Relaxed structures: TiFeCoAl

In TiFeCoAl, every Al atom was replaced by Ga or In. Each began in the structure of TiFeCoAl, and the atoms and the lattice relaxed within its symmetry.

TiFeCoAl (F-43m), relaxed in PBEsol (VASP):
{"group": "F-43m", "cell": {"a": 5.736}, "sites": [["Al", "4a", 0, 0, 0], ["Co", "4c", 0.25, 0.25, 0.25], ["Fe", "4d", 0.25, 0.25, 0.75], ["Ti", "4b", 0, 0, 0.5]]}

TiFeCoAl (F-43m), relaxed in AM05 (Quantum ESPRESSO):
{"group": "F-43m", "cell": {"a": 5.73}, "sites": [["Al", "4a", 0, 0, 0], ["Co", "4c", 0.25, 0.25, 0.25], ["Fe", "4d", 0.25, 0.25, 0.75], ["Ti", "4b", 0, 0, 0.5]]}

TiFeCoGa (F-43m), relaxed in PBEsol (VASP):
{"group": "F-43m", "cell": {"a": 5.73}, "sites": [["Co", "4c", 0.25, 0.25, 0.25], ["Fe", "4d", 0.25, 0.25, 0.75], ["Ga", "4a", 0, 0, 0], ["Ti", "4b", 0, 0, 0.5]]}

TiFeCoGa (F-43m), relaxed in AM05 (Quantum ESPRESSO):
{"group": "F-43m", "cell": {"a": 5.721}, "sites": [["Co", "4c", 0.25, 0.25, 0.25], ["Fe", "4d", 0.25, 0.25, 0.75], ["Ga", "4a", 0, 0, 0], ["Ti", "4b", 0, 0, 0.5]]}

TiFeCoIn (F-43m), relaxed in AM05 (Quantum ESPRESSO):
{"group": "F-43m", "cell": {"a": 5.958}, "sites": [["Co", "4c", 0.25, 0.25, 0.25], ["Fe", "4d", 0.25, 0.25, 0.75], ["In", "4a", 0, 0, 0], ["Ti", "4b", 0, 0, 0.5]]}

TiFeCoIn (F-43m), held on the lattice of TiFeCoAl, spin-polarized, relaxed in PBEsol (VASP):
{"group": "F-43m", "cell": {"a": 5.736}, "sites": [["Co", "4c", 0.25, 0.25, 0.25], ["Fe", "4d", 0.25, 0.25, 0.75], ["In", "4a", 0, 0, 0], ["Ti", "4b", 0, 0, 0.5]]}

TiFeCoIn (F-43m), held on the lattice of TiFeCoAl, spin-polarized, relaxed in AM05 (Quantum ESPRESSO):
{"group": "F-43m", "cell": {"a": 5.73}, "sites": [["Co", "4c", 0.25, 0.25, 0.25], ["Fe", "4d", 0.25, 0.25, 0.75], ["In", "4a", 0, 0, 0], ["Ti", "4b", 0, 0, 0.5]]}
